Computed properties of Cr3MoO12 (I4mm)

This crystal was built from W3MoO12 (I4mm; itself made from WO3 by substitution) by replacing W by Cr.

How was it computed?
The geometry is from PBEsol (VASP, 520 eV cutoff) under symmetry constraints. Values from the machine-learned potential PET-OMat-S follow a separate relaxation.

Computing times, on virtual CPUs of a shared server
Method | k-points | One run
PBEsol (VASP) | 6×6×6 | 3.1 min on 6 CPUs
PET-OMat-S | n/a | under 1 s on 1 CPU
One run is the wall time to compute the 16-atom cell from scratch, at fixed geometry with those k-points, plus any analysis of its bands, orbitals and charges, which differs between methods.

The cell's proportions changed by 28% as it relaxed. A machine-learned potential finds that this structure, once disturbed, distorts and gains at least 101 meV per atom. The properties listed below are for a state with no moment on Cr.

Where are the atoms?
The crystal is tetragonal, I4mm (No. 107), with a = 6.974 Å, c = 9.313 Å. Its sites are O 4b (0, 1/2, 0.468), 2a (0, 0, 0.008), 8d (0, 0.259, 0.242), 8d (0, 0.249, 0.760), 2a (0, 0, 0.547); Mo 2a (0, 0, 0.189); Cr 4b (0, 1/2, 0.300), 2a (0, 0, 0.716). Cr has 5 O at 1.57 to 1.79 Å; Mo has 5 O at 1.69 to 1.87 Å.

What does the calculation predict?
Property | Method and value
Formation energy (eV/atom) | PBEsol gives −1.620
Volume per atom (Å³) | PBEsol gives 14.15, PET-OMat-S gives 15.26

Local-orbital RPBE in the program SIESTA disagrees on the volume per atom, giving 16.51 Å³.

What is known of its stability?
At 0 K, PET-OMat-S finds it unstable, with imaginary vibration at the zone centre (down to 297i cm⁻¹).